Relaxed structures: SiO2

Biaxial strain was applied to SiO2 in the (0001) plane. Positive strain is tensile. The atoms and the rest of the lattice relaxed, so that the only stress is the imposed one.

SiO2 (P6322), -1.2% biaxial strain in the (0001) plane, relaxed in PBE (VASP):
{"group": "P6_322", "cell": {"a": 5.05, "c": 8.652}, "sites": [["O", "2c", "1/3", "2/3", 0.25], ["O", "6g", 0, 0.4088, 0], ["Si", "4f", "1/3", "2/3", 0.0633]]}

SiO2 (P6322), +1.2% biaxial strain in the (0001) plane, relaxed in PBE (VASP):
{"group": "P6_322", "cell": {"a": 5.173, "c": 8.607}, "sites": [["O", "2c", "1/3", "2/3", 0.25], ["O", "6g", 0, 0.4331, 0], ["Si", "4f", "1/3", "2/3", 0.0623]]}

SiO2 (P6322), +2.4% biaxial strain in the (0001) plane, relaxed in PBE (VASP):
{"group": "P6_322", "cell": {"a": 5.234, "c": 8.587}, "sites": [["O", "2c", "1/3", "2/3", 0.25], ["O", "6g", 0, 0.4488, 0], ["Si", "4f", "1/3", "2/3", 0.0619]]}

SiO2 (P6322), +2.4% biaxial strain in the (0001) plane, other dimensions held, relaxed in PBE (VASP):
{"group": "P6_322", "cell": {"a": 5.234, "c": 8.629}, "sites": [["O", "2c", "1/3", "2/3", 0.25], ["O", "6g", 0, 0.4507, 0], ["Si", "4f", "1/3", "2/3", 0.0623]]}
